Relaxed structures: CuAlS2

In CuAlS2, a fraction x of the Cu atoms was replaced by Au. Every composition used one cell of 8 atoms with 2 of these sites, and the atoms and the lattice relaxed.

CuAlS2 (I-42d), relaxed in PBEsol+U (VASP):
{"group": "I-42d", "cell": {"a": 5.274, "c": 10.426}, "sites": [["Al", "4b", 0, 0, 0.5], ["Cu", "4a", 0, 0, 0], ["S", "8d", 0.2465, 0.75, 0.625]]}

CuAuAl2S4 (I-4), relaxed in PBEsol (our DFT code):
{"group": "I-4", "cell": {"a": 5.385, "c": 10.585}, "sites": [["Al", "2b", 0, 0, 0.5], ["Al", "2d", 0, 0.5, 0.75], ["Au", "2c", 0, 0.5, 0.25], ["Cu", "2a", 0, 0, 0], ["S", "8g", 0.2331, 0.7347, 0.6179]]}

CuAuAl2S4 (I-4), relaxed in PBEsol+U (VASP):
{"group": "I-4", "cell": {"a": 5.398, "c": 10.549}, "sites": [["Al", "2b", 0, 0, 0.5], ["Al", "2d", 0, 0.5, 0.75], ["Au", "2c", 0, 0.5, 0.25], ["Cu", "2a", 0, 0, 0], ["S", "8g", 0.232, 0.7354, 0.6181]]}

AuAlS2 (I-42d), unstable to distortion according to a learned potential, relaxed in PBEsol+U (VASP):
{"group": "I-42d", "cell": {"a": 5.546, "c": 10.613}, "sites": [["Al", "4b", 0, 0, 0.5], ["Au", "4a", 0, 0, 0], ["S", "8d", 0.2177, 0.75, 0.625]]}
